Crystal record: Ba2CrMnO6 (P-3m1)

The starting structure is that of BaMnO3 (P6_3mc), with 1/2 of the Mn replaced by Cr in one ordered arrangement.

The geometry is from PBE (GPAW, 800 eV cutoff) under symmetry constraints. Values from the machine-learned potential PET-OMat-S follow a separate relaxation.

Computing times, on virtual CPUs of a shared server
Method | k-points | One run
PBE (GPAW) | 7×7×7 | 3.7 min on 8 CPUs
PET-OMat-S | n/a | under 1 s on 1 CPU
One run is the wall time to compute the 10-atom cell from scratch, at fixed geometry with those k-points, plus any analysis of its bands, orbitals and charges, which differs between methods.

The density of states is a broadened average over interpolated bands, and can be 20% or more from the value at the Fermi level itself. PBE often misses the gap of magnetic compounds like this one. The formation energy's elemental references include antiferromagnetic fcc Mn. The spins were started parallel, and another order may lie lower.

Formation energy (eV/atom): PBE gives −2.271
Spin moment per atom (μB): PBE gives 0.38
Volume per atom (Å³): PBE gives 13.87, PET-OMat-S gives 14.44
Density of states at E_F (states/eV per atom): PBE gives 0.46

It has no band gap in PBE, and the states at the Fermi level are mainly Cr d and O p.

At 0 K, PET-OMat-S finds it unstable against strain.

data_Ba2CrMnO6
_symmetry_space_group_name_H-M 'P-3m1'
_symmetry_Int_Tables_number 164
_cell_length_a 5.797
_cell_length_b 5.797
_cell_length_c 4.766
_cell_angle_alpha 90
_cell_angle_beta 90
_cell_angle_gamma 120
loop_
_atom_site_label
_atom_site_fract_x
_atom_site_fract_y
_atom_site_fract_z
O1 0.1505 0.3009 0.2503
Cr1 0 0 0
Mn1 0 0 0.5
Ba1 0.6667 0.3333 0.2566